Crystal record: K2ScF5 (P4/mmm)

K2ScF5 was modelled from K2AlF5 (Cmmm) by replacing Al by Sc.

How was it computed?
Our DFT code relaxed the cell in r2SCAN, with our DFT code's soft PAW datasets, plane waves to 500 eV, Gaussian smearing of 0.02 eV. A copy was also relaxed with the hybrid HSE06 (our DFT code) and PBEsol (our DFT code).

Computing times, on virtual CPUs of a shared AMD EPYC server
Method | k-points | One run
r2SCAN (our DFT code) | 5×5×7 | 24 s on 1 CPU
PBEsol (our DFT code) | 5×5×7 | 14 s on 1 CPU
r2SCAN+D3(BJ)-ATM (our DFT code) | 5×5×7 | 13 s on 1 CPU
r2SCANh (our DFT code) | 3×3×4 | 33 s on 1 CPU
HSE06 (our DFT code) | 3×3×4 | 28 s on 1 CPU
One run is the wall time to compute the 8-atom cell from scratch, at fixed geometry with those k-points, plus any analysis of its bands, orbitals and charges, which differs between methods. Semilocal runs correct the energies, forces and stresses of r2SCANh (our DFT code) and HSE06 (our DFT code) for a coarse k-mesh, and a single run's time leaves them out.

A machine-learned potential finds that this structure, once disturbed, distorts and gains at least 35 meV per atom. The HSE06 k-mesh is coarse, which can put its gap about 0.05 eV off.

What does the calculation predict?
Property | r2SCAN | HSE06 | PBEsol
Band gap (eV) | 7.19 | 8.31 | 6.42
Formation energy (eV/atom) | −3.633 | −3.530 | −3.378
Volume per atom (Å³) | 18.60 | 19.43 | 18.70
Mean static permittivity | 12.5 | n/a | n/a
Harmonic-mean electron mass (m_e) | n/a | 0.635 | 0.612

In r2SCAN the gap is nearly direct; the valence edge is mainly F p; the conduction edge is mainly Sc d. LDA in the program Quantum ESPRESSO disagrees on the volume per atom, giving 16.89 Å³.

What is known of its stability?
At 0 K, r2SCAN finds it unstable, with imaginary vibration at the zone centre (down to 49i cm⁻¹).

Where are the atoms?
data_K2ScF5
_symmetry_space_group_name_H-M 'P4/mmm'
_symmetry_Int_Tables_number 123
_cell_length_a 6.085
_cell_length_b 6.085
_cell_length_c 4.018
_cell_angle_alpha 90
_cell_angle_beta 90
_cell_angle_gamma 90
loop_
_atom_site_label
_atom_site_fract_x
_atom_site_fract_y
_atom_site_fract_z
F1 0.5 0.5 0
F2 0.2693 0.2693 0.5
Sc1 0.5 0.5 0.5
K1 0 0.5 0

Sc has 6 F at 1.98 to 2.01 Å.